Relaxed structures: GeSiO4

One point defect at a time was put into GeSiO4: O vacancy (site 4 of 4); Si vacancy. The perfect cell has 24 atoms. Its lattice was held, and the atoms relaxed.

A neutral O vacancy (site 4 of 4) in GeSiO4 (P21), 24-atom cell, relaxed in PBE (VASP):
23
Lattice="5.0793 5.116 0.0122 5.0793 -5.116 0.0122 5.0622 0 -7.1322" pbc="T T T"
O 10.179 -4.737 -6.65
O 10.201 0.65 -6.501
Ge 9.893 3.759 -6.376
Ge 9.849 -1.035 -6.163
O 8.171 3.705 -5.933
O 8.156 -1.088 -5.685
O 5.69 -1.626 -4.874
O 10.849 -1.489 -4.791
Si 7.383 3.581 -4.501
Si 7.24 -1.474 -4.385
O 7.695 2.13 -3.856
O 7.719 -2.917 -3.828
O 7.794 4.726 -3.415
O 7.318 -0.382 -3.173
Si 7.975 -4.053 -2.708
Si 7.816 1.075 -2.637
O 9.398 0.909 -2.232
O 4.427 1.217 -2.159
O 7.001 -3.874 -1.411
O 7.016 1.596 -1.302
Ge 5.333 -3.692 -0.907
Ge 5.337 1.753 -0.741
O 5.027 -2.006 -0.488

A neutral Si vacancy in GeSiO4 (P21), 24-atom cell, spin-polarized, relaxed in PBE (VASP):
23
Lattice="5.0793 5.116 0.0122 5.0793 -5.116 0.0122 5.0622 0 -7.1322" pbc="T T T"
O 9.702 -4.474 -6.702
O 10.46 0.603 -6.445
Ge 9.769 4.068 -6.157
Ge 10.219 -1.099 -5.975
O 8.477 -1.353 -5.701
O 8.132 3.844 -5.448
O 5.932 -1.348 -4.978
Si 7.459 -1.48 -4.426
O 7.379 1.97 -4.377
O 10.853 -1.504 -4.317
O 7.619 -2.927 -3.692
O 7.646 4.538 -3.467
O 7.743 -0.323 -3.302
Si 7.828 1.268 -2.901
Si 7.83 -4.205 -2.719
O 9.355 1.631 -2.418
O 4.274 0.823 -2.137
O 6.9 1.581 -1.603
O 6.808 -4.215 -1.445
Ge 5.253 -3.567 -0.954
Ge 5.315 1.453 -0.867
O 4.816 3.106 -0.501
O 5.583 -1.944 -0.338
